Relaxed structures: C6H5ClN2

In C6H5ClN2, every Cl atom was replaced by F, Br or I. Each began in the structure of C6H5ClN2, and the atoms and the lattice relaxed within its symmetry.

C6H5ClN2 (P-1), relaxed in HSE06+D3 (VASP):
{"group": "P-1", "cell": {"a": 6.405, "b": 7.48, "c": 8.09, "alpha": 64.6, "beta": 70.61, "gamma": 74.26}, "sites": [["C", "2i", 0.2603, 0.8461, 0.7813], ["C", "2i", 0.2838, 0.8093, 0.4909], ["C", "2i", 0.3034, 0.3392, 0.2287], ["C", "2i", 0.3622, 0.818, 0.9182], ["C", "2i", 0.3838, 0.7772, 0.6371], ["C", "2i", 0.3949, 0.3173, 0.3689], ["Cl", "2i", 0.1792, 0.3191, 0.8215], ["H", "2i", 0.0901, 0.9217, 0.787], ["H", "2i", 0.1341, 0.4138, 0.2196], ["H", "2i", 0.2777, 0.8648, 0.0362], ["H", "2i", 0.2975, 0.3681, 0.4829], ["H", "2i", 0.3468, 0.2896, 0.987], ["N", "2i", 0.2019, 0.8431, 0.3713], ["N", "2i", 0.4264, 0.2722, 0.0911]]}

C6H5FN2 (P-1), relaxed in r2SCAN+D3(BJ) (our DFT code):
{"group": "P-1", "cell": {"a": 5.95, "b": 6.957, "c": 7.782, "alpha": 67.84, "beta": 71.0, "gamma": 76.81}, "sites": [["C", "2i", 0.2685, 0.3504, 0.2159], ["C", "2i", 0.2765, 0.851, 0.797], ["C", "2i", 0.2899, 0.8016, 0.5004], ["C", "2i", 0.3656, 0.3266, 0.363], ["C", "2i", 0.3897, 0.8206, 0.9363], ["C", "2i", 0.4017, 0.7744, 0.6457], ["F", "2i", 0.204, 0.327, 0.8104], ["H", "2i", 0.0909, 0.4326, 0.2125], ["H", "2i", 0.0985, 0.9342, 0.8037], ["H", "2i", 0.2649, 0.3828, 0.4814], ["H", "2i", 0.2812, 0.3081, 0.9162], ["H", "2i", 0.3009, 0.8738, 0.0585], ["N", "2i", 0.1931, 0.8257, 0.3858], ["N", "2i", 0.3887, 0.2787, 0.0698]]}

C6H5FN2 (P-1), relaxed in rVV10 (our DFT code):
{"group": "P-1", "cell": {"a": 5.968, "b": 6.981, "c": 7.759, "alpha": 68.35, "beta": 70.83, "gamma": 76.27}, "sites": [["C", "2i", 0.266, 0.3549, 0.2198], ["C", "2i", 0.2762, 0.8531, 0.7961], ["C", "2i", 0.2877, 0.8049, 0.4962], ["C", "2i", 0.3652, 0.3285, 0.3677], ["C", "2i", 0.3904, 0.8204, 0.9364], ["C", "2i", 0.401, 0.7756, 0.6422], ["F", "2i", 0.2042, 0.3305, 0.8097], ["H", "2i", 0.0877, 0.4399, 0.2169], ["H", "2i", 0.0974, 0.9388, 0.8036], ["H", "2i", 0.2649, 0.3848, 0.4885], ["H", "2i", 0.2816, 0.3114, 0.9204], ["H", "2i", 0.3018, 0.8735, 0.0608], ["N", "2i", 0.1889, 0.8309, 0.3811], ["N", "2i", 0.3864, 0.2821, 0.0711]]}

C6H5FN2 (P-1), relaxed in HSE06+D3 (VASP):
{"group": "P-1", "cell": {"a": 6.011, "b": 7.148, "c": 7.768, "alpha": 68.13, "beta": 71.55, "gamma": 75.72}, "sites": [["C", "2i", 0.27, 0.3519, 0.2151], ["C", "2i", 0.2778, 0.849, 0.796], ["C", "2i", 0.2905, 0.8036, 0.4977], ["C", "2i", 0.3673, 0.3267, 0.3629], ["C", "2i", 0.3909, 0.8171, 0.9362], ["C", "2i", 0.4019, 0.7744, 0.6448], ["F", "2i", 0.2025, 0.3312, 0.8099], ["H", "2i", 0.0932, 0.434, 0.2113], ["H", "2i", 0.1004, 0.9317, 0.8023], ["H", "2i", 0.2675, 0.3819, 0.4814], ["H", "2i", 0.2806, 0.3116, 0.9155], ["H", "2i", 0.3026, 0.8688, 0.0589], ["N", "2i", 0.1955, 0.8297, 0.381], ["N", "2i", 0.389, 0.2815, 0.0694]]}

C6H5BrN2 (P-1), relaxed in r2SCAN+D3(BJ) (our DFT code):
{"group": "P-1", "cell": {"a": 6.46, "b": 7.542, "c": 8.186, "alpha": 64.72, "beta": 71.47, "gamma": 76.53}, "sites": [["Br", "2i", 0.1678, 0.3288, 0.8108], ["C", "2i", 0.2513, 0.8589, 0.7762], ["C", "2i", 0.2862, 0.8213, 0.4875], ["C", "2i", 0.3293, 0.3302, 0.2137], ["C", "2i", 0.3432, 0.8303, 0.918], ["C", "2i", 0.375, 0.7877, 0.6385], ["C", "2i", 0.4123, 0.3096, 0.3565], ["H", "2i", 0.0883, 0.936, 0.7737], ["H", "2i", 0.1667, 0.4031, 0.1977], ["H", "2i", 0.258, 0.8777, 0.0318], ["H", "2i", 0.315, 0.3636, 0.4643], ["H", "2i", 0.3788, 0.2794, 0.9771], ["N", "2i", 0.2157, 0.8584, 0.362], ["N", "2i", 0.4533, 0.2615, 0.0818]]}

C6H5BrN2 (P-1), relaxed in rVV10 (our DFT code):
{"group": "P-1", "cell": {"a": 6.464, "b": 7.559, "c": 8.173, "alpha": 64.46, "beta": 71.27, "gamma": 76.18}, "sites": [["Br", "2i", 0.1659, 0.3343, 0.8038], ["C", "2i", 0.244, 0.8611, 0.7766], ["C", "2i", 0.2852, 0.8216, 0.4852], ["C", "2i", 0.3331, 0.3278, 0.2095], ["C", "2i", 0.3335, 0.8343, 0.9206], ["C", "2i", 0.3711, 0.7883, 0.6389], ["C", "2i", 0.4143, 0.3089, 0.3538], ["H", "2i", 0.0797, 0.9385, 0.7721], ["H", "2i", 0.1692, 0.4006, 0.1923], ["H", "2i", 0.2455, 0.8825, 0.0347], ["H", "2i", 0.3138, 0.3641, 0.4614], ["H", "2i", 0.388, 0.2751, 0.9711], ["N", "2i", 0.2176, 0.861, 0.3561], ["N", "2i", 0.4608, 0.2576, 0.0772]]}

C6H5BrN2 (P-1), relaxed in HSE06+D3 (VASP):
{"group": "P-1", "cell": {"a": 6.524, "b": 7.717, "c": 8.214, "alpha": 64.62, "beta": 71.64, "gamma": 74.95}, "sites": [["Br", "2i", 0.1715, 0.3276, 0.811], ["C", "2i", 0.2537, 0.8548, 0.7775], ["C", "2i", 0.2814, 0.8225, 0.4888], ["C", "2i", 0.3255, 0.3332, 0.219], ["C", "2i", 0.3503, 0.8246, 0.9165], ["C", "2i", 0.3743, 0.7866, 0.6385], ["C", "2i", 0.4126, 0.3101, 0.3601], ["H", "2i", 0.0896, 0.9314, 0.7777], ["H", "2i", 0.1616, 0.4067, 0.2059], ["H", "2i", 0.2679, 0.871, 0.0307], ["H", "2i", 0.3174, 0.3617, 0.4692], ["H", "2i", 0.3692, 0.2851, 0.9832], ["N", "2i", 0.2078, 0.8606, 0.3649], ["N", "2i", 0.4457, 0.2664, 0.0866]]}

C6H5IN2 (P-1), relaxed in rVV10 (our DFT code):
{"group": "P-1", "cell": {"a": 6.072, "b": 7.375, "c": 9.213, "alpha": 70.94, "beta": 71.25, "gamma": 79.4}, "sites": [["C", "2i", 0.2653, 0.8295, 0.4798], ["C", "2i", 0.2798, 0.8512, 0.7368], ["C", "2i", 0.2902, 0.3662, 0.298], ["C", "2i", 0.3833, 0.7867, 0.6006], ["C", "2i", 0.3979, 0.8045, 0.8525], ["C", "2i", 0.3984, 0.3232, 0.4174], ["H", "2i", 0.1129, 0.9376, 0.7527], ["H", "2i", 0.1242, 0.4531, 0.2981], ["H", "2i", 0.3078, 0.3277, 0.0795], ["H", "2i", 0.3159, 0.37, 0.5246], ["H", "2i", 0.3316, 0.8509, 0.9604], ["I", "2i", 0.1858, 0.2941, 0.8657], ["N", "2i", 0.1668, 0.8639, 0.3831], ["N", "2i", 0.3943, 0.3015, 0.1679]]}
